Relaxed structures: Nb3Au

In Nb3Au, one Au atom in 8 was replaced by Cu, Ag or Cd. All runs used one cell of 32 atoms, in which the atoms and the lattice relaxed.

Nb3Au (P4/mmm), relaxed in r2SCAN:
{"group": "P4/mmm", "cell": {"a": 3.382, "c": 6.231}, "sites": [["Au", "1b", 0, 0, 0.5], ["Nb", "1a", 0, 0, 0], ["Nb", "2h", 0.5, 0.5, 0.2387]]}

Nb3Au (P4/mmm), relaxed in PBEsol:
{"group": "P4/mmm", "cell": {"a": 3.361, "c": 6.155}, "sites": [["Au", "1b", 0, 0, 0.5], ["Nb", "1a", 0, 0, 0], ["Nb", "2h", 0.5, 0.5, 0.2401]]}

Cu substituting for Au in Nb3Au (P4/mmm), 1 in 8, relaxed in r2SCAN:
{"group": "I4/mmm", "cell": {"a": 9.554, "c": 12.394}, "sites": [["Au", "2a", 0, 0, 0], ["Au", "4c", 0, 0.5, 0], ["Au", "8h", 0.2475, 0.2475, 0.5], ["Cu", "2b", 0, 0, 0.5], ["Nb", "4d", 0, 0.5, 0.25], ["Nb", "4e", 0, 0, 0.2517], ["Nb", "8f", 0.25, 0.25, 0.25], ["Nb", "16n", 0, 0.2465, 0.3712], ["Nb", "16n", 0, 0.2498, 0.1302]]}

Cu substituting for Au in Nb3Au (P4/mmm), 1 in 8, relaxed in PBEsol:
{"group": "I4/mmm", "cell": {"a": 9.495, "c": 12.243}, "sites": [["Au", "2a", 0, 0, 0], ["Au", "4c", 0, 0.5, 0], ["Au", "8h", 0.2484, 0.2484, 0.5], ["Cu", "2b", 0, 0, 0.5], ["Nb", "4d", 0, 0.5, 0.25], ["Nb", "4e", 0, 0, 0.252], ["Nb", "8f", 0.25, 0.25, 0.25], ["Nb", "16n", 0, 0.2465, 0.3719], ["Nb", "16n", 0, 0.2498, 0.1298]]}

Ag substituting for Au in Nb3Au (P4/mmm), 1 in 8, relaxed in r2SCAN:
{"group": "I4/mmm", "cell": {"a": 9.558, "c": 12.49}, "sites": [["Ag", "2b", 0, 0, 0.5], ["Au", "2a", 0, 0, 0], ["Au", "4c", 0, 0.5, 0], ["Au", "8h", 0.2459, 0.2459, 0.5], ["Nb", "4d", 0, 0.5, 0.25], ["Nb", "4e", 0, 0, 0.2491], ["Nb", "8f", 0.25, 0.25, 0.25], ["Nb", "16n", 0, 0.25, 0.1296], ["Nb", "16n", 0, 0.2501, 0.3676]]}

Ag substituting for Au in Nb3Au (P4/mmm), 1 in 8, relaxed in PBEsol:
{"group": "I4/mmm", "cell": {"a": 9.498, "c": 12.336}, "sites": [["Ag", "2b", 0, 0, 0.5], ["Au", "2a", 0, 0, 0], ["Au", "4c", 0, 0.5, 0], ["Au", "8h", 0.2466, 0.2466, 0.5], ["Nb", "4d", 0, 0.5, 0.25], ["Nb", "4e", 0, 0, 0.2494], ["Nb", "8f", 0.25, 0.25, 0.25], ["Nb", "16n", 0, 0.2499, 0.129], ["Nb", "16n", 0, 0.2501, 0.3685]]}

Cd substituting for Au in Nb3Au (P4/mmm), 1 in 8, relaxed in r2SCAN:
{"group": "I4/mmm", "cell": {"a": 9.571, "c": 12.506}, "sites": [["Au", "2a", 0, 0, 0], ["Au", "4c", 0, 0.5, 0], ["Au", "8h", 0.2452, 0.2452, 0.5], ["Cd", "2b", 0, 0, 0.5], ["Nb", "4d", 0, 0.5, 0.25], ["Nb", "4e", 0, 0, 0.249], ["Nb", "8f", 0.25, 0.25, 0.25], ["Nb", "16n", 0, 0.2499, 0.1291], ["Nb", "16n", 0, 0.2521, 0.3667]]}

Cd substituting for Au in Nb3Au (P4/mmm), 1 in 8, relaxed in PBEsol:
{"group": "I4/mmm", "cell": {"a": 9.511, "c": 12.352}, "sites": [["Au", "2a", 0, 0, 0], ["Au", "4c", 0, 0.5, 0], ["Au", "8h", 0.2459, 0.2459, 0.5], ["Cd", "2b", 0, 0, 0.5], ["Nb", "4d", 0, 0.5, 0.25], ["Nb", "4e", 0, 0, 0.2492], ["Nb", "8f", 0.25, 0.25, 0.25], ["Nb", "16n", 0, 0.2499, 0.1285], ["Nb", "16n", 0, 0.2521, 0.3674]]}
